Relaxed structures: HfTa2Nb5N8

One point defect at a time was put into HfTa2Nb5N8: N vacancy (site 1 of 8); Nb-on-Ta antisite (site 1 of 2). The perfect cell has 32 atoms. Its lattice was held, and the atoms relaxed.

HfTa2Nb5N8 (P1), relaxed in r2SCAN:
32
Lattice="0 5.9643 0 1.1591 2.9821 -5.0384 -11.4499 -1.4911 0.0175" pbc="T T T"
Nb -6.019 2.982 -4.924
Nb -6.019 5.964 -4.924
N -7.573 1.491 -4.394
N -7.573 4.473 -4.394
Nb -9.128 2.982 -3.872
Nb -9.128 5.965 -3.872
N -4.85 1.491 -3.756
N -4.85 4.473 -3.756
Hf -0.59 2.982 -3.671
Hf -0.59 5.964 -3.671
N -2.187 1.491 -3.116
N -2.187 4.473 -3.116
Ta -3.694 2.982 -2.61
Ta -3.694 5.965 -2.61
N -10.846 0 -2.474
N -10.846 2.982 -2.474
Nb -6.606 1.491 -2.406
Nb -6.606 4.473 -2.406
N -8.149 2.982 -1.877
N -8.149 5.964 -1.877
Nb -9.702 1.491 -1.347
N -5.43 2.982 -1.263
Nb -9.702 4.473 -1.347
N -5.43 5.964 -1.263
Ta -1.161 1.49 -1.143
Ta -1.161 4.472 -1.143
N -2.724 2.982 -0.667
N -2.724 5.964 -0.667
Nb -4.265 1.491 -0.108
Nb -4.265 4.474 -0.108
N -11.432 1.491 -0.002
N -11.432 4.473 -0.002

HfTa2Nb5N8 (P1), relaxed in PBEsol:
32
Lattice="0 5.9451 0 1.1545 2.9726 -5.0182 -11.3215 -1.4863 0.0365" pbc="T T T"
Nb -5.945 2.972 -4.893
Nb -5.945 5.945 -4.893
N -7.48 1.486 -4.362
N -7.48 4.459 -4.362
Nb -9.018 2.973 -3.838
Nb -9.018 5.945 -3.838
N -4.793 1.486 -3.736
Hf -0.576 2.972 -3.654
N -4.793 4.459 -3.736
Hf -0.576 5.945 -3.654
N -2.157 1.486 -3.1
N -2.157 4.459 -3.1
Ta -3.653 2.973 -2.595
Ta -3.653 5.945 -2.595
N -10.718 0 -2.443
Nb -6.528 1.486 -2.383
N -10.718 2.973 -2.443
Nb -6.528 4.459 -2.383
N -8.053 2.973 -1.855
N -8.053 5.945 -1.855
Nb -9.587 1.487 -1.324
Nb -9.587 4.459 -1.324
N -5.37 2.973 -1.245
N -5.37 5.945 -1.245
Ta -1.144 1.486 -1.14
Ta -1.144 4.458 -1.14
N -2.692 2.973 -0.658
N -2.692 5.945 -0.658
Nb -4.218 1.487 -0.098
Nb -4.218 4.459 -0.098
N -11.302 1.486 0.017
N -11.302 4.459 0.017

A neutral N vacancy (site 1 of 8) in HfTa2Nb5N8 (P1), 32-atom cell, relaxed in r2SCAN:
31
Lattice="0 5.9643 0 1.1591 2.9821 -5.0384 -11.4499 -1.4911 0.0175" pbc="T T T"
Nb -6.007 2.982 -4.921
Nb -6.007 5.964 -4.921
N -7.57 1.49 -4.391
N -7.57 4.475 -4.392
Nb -9.131 2.984 -3.869
Nb -9.136 5.962 -3.871
N -4.851 1.482 -3.746
Hf -0.609 2.983 -3.684
N -4.851 4.48 -3.745
Hf -0.605 5.965 -3.678
N -2.196 1.49 -3.11
N -2.196 4.474 -3.11
Ta -3.669 2.981 -2.606
Ta -3.691 5.964 -2.605
N -10.851 0.006 -2.486
N -10.851 2.978 -2.485
Nb -6.591 1.492 -2.401
Nb -6.594 4.472 -2.403
N -8.146 0.001 -1.877
N -8.143 2.98 -1.875
Nb -9.708 1.492 -1.347
Nb -9.709 4.473 -1.348
N -5.428 5.963 -1.273
Ta -1.188 1.482 -1.169
N -5.402 2.981 -1.249
Ta -1.19 4.486 -1.17
N -2.728 5.964 -0.678
Nb -4.238 1.471 -0.088
Nb -4.239 4.491 -0.089
N 0.006 2.983 -0.029
N 0.004 5.965 -0.014

A neutral N vacancy (site 1 of 8) in HfTa2Nb5N8 (P1), 32-atom cell, relaxed in PBEsol:
31
Lattice="0 5.9451 0 1.1545 2.9726 -5.0182 -11.3215 -1.4863 0.0365" pbc="T T T"
Nb -5.934 2.972 -4.889
Nb -5.932 5.944 -4.889
N -7.478 1.485 -4.359
N -7.479 4.461 -4.36
Nb -9.022 2.975 -3.837
Nb -9.027 5.943 -3.84
N -4.796 1.481 -3.725
Hf -0.592 2.973 -3.666
N -4.796 4.463 -3.725
Hf -0.592 5.946 -3.662
N -2.166 1.485 -3.097
N -2.165 4.46 -3.097
Ta -3.626 2.972 -2.585
Ta -3.65 5.945 -2.59
N -10.719 0.003 -2.454
N -10.719 2.971 -2.454
Nb -6.513 1.487 -2.378
Nb -6.517 4.457 -2.38
N -8.048 2.971 -1.854
N -8.051 5.947 -1.857
Nb -9.593 1.487 -1.325
Nb -9.591 4.458 -1.326
N -5.372 5.944 -1.252
Ta -1.168 1.478 -1.163
N -5.339 2.971 -1.23
Ta -1.17 4.47 -1.163
N -2.697 5.945 -0.666
Nb -4.197 1.466 -0.081
Nb -4.199 4.477 -0.081
N 0.005 2.973 -0.031
N -11.31 4.459 0.02

A neutral Nb-on-Ta antisite (site 1 of 2) in HfTa2Nb5N8 (P1), 32-atom cell, relaxed in r2SCAN:
32
Lattice="0 5.9643 0 1.1591 2.9821 -5.0384 -11.4499 -1.4911 0.0175" pbc="T T T"
Nb -6.019 2.982 -4.924
Nb -6.019 5.964 -4.924
N -7.572 1.493 -4.395
N -7.571 4.472 -4.395
Nb -9.132 2.982 -3.874
Nb -9.121 5.964 -3.87
N -4.852 1.491 -3.755
N -4.849 4.474 -3.756
Hf -0.589 2.978 -3.674
Hf -0.589 5.968 -3.674
N -2.191 1.491 -3.134
N -2.183 4.473 -3.114
Ta -3.691 2.981 -2.609
Ta -3.691 5.965 -2.609
N -10.835 0 -2.489
N -10.852 2.982 -2.474
Nb -6.606 1.491 -2.406
Nb -6.606 4.473 -2.406
N -8.148 0 -1.875
N -8.15 2.982 -1.877
Nb -9.706 1.491 -1.348
N -5.431 2.98 -1.264
Nb -9.706 4.474 -1.348
N -5.431 5.966 -1.264
Nb -1.161 1.491 -1.142
Ta -1.163 4.473 -1.135
N -2.732 2.997 -0.661
N -2.732 5.949 -0.661
Nb -4.261 1.491 -0.108
Nb -4.272 4.473 -0.109
N -11.427 1.506 0.007
N -11.427 4.458 0.007

A neutral Nb-on-Ta antisite (site 1 of 2) in HfTa2Nb5N8 (P1), 32-atom cell, relaxed in PBEsol:
32
Lattice="0 5.9451 0 1.1545 2.9726 -5.0182 -11.3215 -1.4863 0.0365" pbc="T T T"
Nb -5.945 2.973 -4.893
Nb -5.945 5.945 -4.893
N -7.48 1.488 -4.363
N -7.479 4.457 -4.362
Nb -9.022 2.973 -3.841
Nb -9.012 5.945 -3.837
N -4.794 1.486 -3.734
Hf -0.575 2.969 -3.655
N -4.792 4.459 -3.736
Hf -0.575 5.949 -3.655
N -2.16 1.486 -3.115
N -2.153 4.459 -3.098
Ta -3.649 2.972 -2.593
Ta -3.649 5.946 -2.593
N -10.709 0 -2.456
Nb -6.529 1.486 -2.384
N -10.723 2.973 -2.443
Nb -6.528 4.459 -2.384
N -8.053 0 -1.853
N -8.054 2.973 -1.856
Nb -9.591 1.485 -1.325
Nb -9.591 4.46 -1.325
N -5.371 2.971 -1.246
N -5.37 5.947 -1.247
Nb -1.144 1.486 -1.139
Ta -1.145 4.459 -1.133
N -2.698 2.985 -0.653
N -2.698 5.933 -0.653
Nb -4.214 1.486 -0.099
Nb -4.224 4.459 -0.1
N -11.298 1.499 0.024
N -11.298 4.446 0.023
